Computed properties of K2TiO3 (Imm2)

K2TiO3 was modelled from Li2TiO3 (Imm2) by replacing Li by K.

We optimised the atoms and lattice with plane-wave r2SCAN in VASP, keeping the symmetry. We then ran the hybrid HSE06 (Quantum ESPRESSO) on the result.

Computing times, on virtual CPUs of a shared Intel Xeon server
Method | k-points | One run
r2SCAN (VASP) | 9×9×9 | not given
TM (VASP) | 9×9×9 | not given
HSE06 (Quantum ESPRESSO) | 5×5×5 | 74 min on 16 CPUs
revM06 (VASP) | 5×5×5 | not given
HSE06+BSE (VASP) | 7×7×7 | not given
PBEsol+DMFT (w2dynamics) | 12×12×12 | not given
One run is the wall time to compute the 6-atom cell from scratch, at fixed geometry with those k-points, plus any analysis of its bands, orbitals and charges, which differs between methods. The time of a method with +BSE in its name includes its semilocal bands and screening, but not the run whose gap it borrows. DMFT's k-points and times are for primitive cells, which can have fewer atoms, and one run covers its bands and all the iterations of its loop.

The cell's proportions changed by 40% as it relaxed. For the thermal conductivity, force constants were fitted to randomly displaced supercells, with k-meshes of their own, for the phonons' Boltzmann equation with three-phonon, four-phonon and isotope scattering. The crystal is perfect, ordered and at its 0 K volume, and conduction and scattering by electrons are left out. With r2SCAN or PBEsol, half of about 90 measured crystals came within a fifth and nine in ten within a factor of 2, not counting the softest and most anharmonic, for which no value is given. Heat that tunnels between modes is added, by Wigner's formula. Where no program gave Born charges under r2SCAN, PBEsol's were used, which in eleven tests changed a value by up to 4%. A learned potential lacks long-range dipole forces, and is typically 10 to 25% from DFT.

The crystal is orthorhombic (Imm2). Its primitive cell in extended XYZ format, in Å:
6
Lattice="-2.9967 0 0 0 0 -5.7743 1.4984 -5.3975 -2.8872" pbc="T T T"
K -1.498 -1.872 -3.087
K 0 -3.525 -5.974
O 0 0 -2.126
O -1.498 -1.272 -5.752
O 0 -4.126 -2.865
Ti 0 0 -0.392

Property | r2SCAN | HSE06
Band gap (eV) | 3.81 | 5.00
Formation energy (eV/atom) | −2.571 | n/a
Volume per atom (Å³) | 15.57 | n/a
Mean lattice thermal conductivity at 300 K (W/(m K)) | 4.6 | n/a

In r2SCAN the gap is direct; the valence edge is mainly O p; the conduction edge is mainly Ti d. revM06 typically makes a semiconductor's gap 1.3 eV too wide. The hybrid revM06 in the program VASP disagrees on the band gap, giving 7.07 eV. The machine-learned potential PET-MAD-S 1.6 disagrees on the mean lattice thermal conductivity at 300 K, giving 3.4 W/(m K). Dynamical mean-field theory (PBEsol+DMFT in w2dynamics; U = 4.6 eV and J = 0.57 eV on Ti d; a static U of 8 eV on O p) describes the paramagnet at 600 K. Such results depend on U and J, and a gap is typically 0.6 eV off. The paramagnet is an insulator, whose states are 3% Ti d just below the gap and 88% just above. It has a gap of about 4.6 eV and no large unscreened d moment. Excitons were added by the Bethe-Salpeter equation (HSE06+BSE, in VASP), on PBEsol bands moved rigidly to the gap of HSE06. In tests, such excitons' binding energies lay up to 35% above those of published calculations. The ions are held still. In a polar crystal their screening weakens the real binding, at times severalfold if it is well under 1 eV. The equation's k-mesh and limited bands can put its refractive index 5% off, or 10% near the absorption edge. HSE06's gap is often 1 to 3 eV too narrow in a wide-gap crystal, and about 1 eV in a thin film, which puts the excitons too low by as much, and an index up to 15% too high. In HSE06+BSE, the lowest direct exciton's binding energy is 1.65 eV, the lowest bright exciton's energy is 3.48 eV and the mean refractive index at 589 nm is 1.95. The binding energy counts from the smallest direct gap, and that exciton is dark or weak.

At 0 K, r2SCAN finds no imaginary vibration at the zone centre.